Magnetic moments of BaBe2V2O8 (P-3m1)

The starting structure is that of BaBe2P2O8 (P-3m1), with P replaced by V.

VASP relaxed the atoms and the lattice in PBE+U, with PBE PAW potentials (Be, O, V_pv, Ba_sv_GW), a 520 eV cutoff, Gaussian smearing of 0.05 eV, U = 3.25 eV on V d and 5×5×3 k-points along the computed cell's own vectors. r2SCAN was run once at that geometry, with no U, from the same starting spins. The spins are collinear and spin–orbit coupling is left out, so no moment has an orbital part. An atom's moment is the part within a sphere round it, so the atoms' moments needn't add up to the cell's.

Computing times, on virtual CPUs of a shared Intel Xeon server
Method | k-points | Work | Runs | Total CPU time
PBE+U (VASP) | 5×5×3 | 1 cell of 13 atoms, relaxed | 5 | 68 min
r2SCAN (VASP) | 5×5×3 | 1 cell of 13 atoms, fixed geometry | 1 | 11 min
A total includes any relaxation, mostly from another method's geometry, and further runs for band edges, spin states, other properties or references, whose cells and meshes can differ.

A machine-learned potential finds that the relaxed structure, once disturbed, distorts and gains about 17 meV per atom or more. The PBE+U formation energy is against the pure elements, each relaxed by the same method but with no U on V. It includes the fitted corrections of Wang et al. (2021) that the Materials Project uses: −0.687 eV for each O and −1.700 eV for each V. In a test on known compounds, such values lay typically 0.05 eV per atom from measured enthalpies, and over 0.18 in one case of ten. It doesn't show whether the crystal is stable against other compounds.

The crystal is trigonal, P-3m1 (No. 164), with a = 5.406 Å, c = 7.688 Å. These and the sites are of the conventional cell, and the computed one has 13 atoms.

Element | Site | Position | Spin moment in PBE+U (μB) | Spin moment in r2SCAN (μB)
Be | 2d | 2/3, 1/3, 0.2810 | 0.00 | 0.00
O | 2d | 2/3, 1/3, 0.4916 | 0.00 | 0.00
O | 6i | 0.5058, 0.0115, 0.2006 | 0.00 | 0.00
V | 2d | 1/3, 2/3, 0.2880 | 0.00 | 0.00
Ba | 1a | 0, 0, 0 | 0.00 | 0.00

Net spin moment of the 13-atom cell: PBE+U gives 0.00 μB, r2SCAN gives 0.00 μB
Formation energy: PBE+U gives −2.831 eV/atom
Volume: PBE+U gives 14.97 Å³ per atom

In PBE+U the state given has no atom with a moment of 0.1 μB or more, and a gap at the computed k-points. Its spins started with sizes of 3 μB on V. The crystal was first relaxed from a start with parallel spins, and two other patterns of signs were then tried at that geometry. Both ended with much the same moments as the first. An order that wasn't tried may lie lower. The relaxation kept the symmetry of the atoms and their starting spins. Any distortions of under 0.02 Å were then averaged out.